Trigonal HgSiSb2 from first principles

This crystal was built from PbSnSb2 (R3m; itself made from GaBi by substitution) by replacing Sn by Si, then replacing Pb by Hg.

The geometry is from PBE+D3(BJ) (VASP, 500 eV cutoff) under symmetry constraints. Single-point runs followed with SCAN (VASP).

Computing times, on virtual CPUs of a shared server
Method | k-points | One run
PBE+D3(BJ) (VASP) | 9×9×9 | 3.6 min on 1 CPU
SCAN (VASP) | 9×9×9 | 8.6 min on 2 CPUs
One run is the wall time to compute the 4-atom cell from scratch, at fixed geometry with those k-points, plus any analysis of its bands, orbitals and charges, which differs between methods.

The cell's proportions changed by 29% as it relaxed. A machine-learned potential finds that this structure, once disturbed, distorts and gains at least 95 meV per atom. The density of states is a broadened average over interpolated bands, and can be 20% or more from the value at the Fermi level itself. The Fermi velocity is from interpolated bands, which at times puts it 10 to 20% too low.

Trigonal, R3m (No. 160, hexagonal axes), with a = 3.616 Å, c = 31.708 Å
Si 3a (0, 0, 0.6147)
Sb 3a (0, 0, 0.9949), 3a (0, 0, 0.5338)
Hg 3a (0, 0, 0.1066)

In PBE+D3(BJ) it is unstable against its elements.

Property | PBE+D3(BJ) | SCAN
Formation energy (eV/atom) | 0.302 | n/a
Volume per atom (Å³) | 29.92 | n/a
Density of states at E_F (states/eV per atom) | 0.25 | 0.23
Mean Fermi velocity (10⁵ m/s) | 9.3 | 10.2

It has no band gap in PBE+D3(BJ), and the states at the Fermi level are mainly Sb p.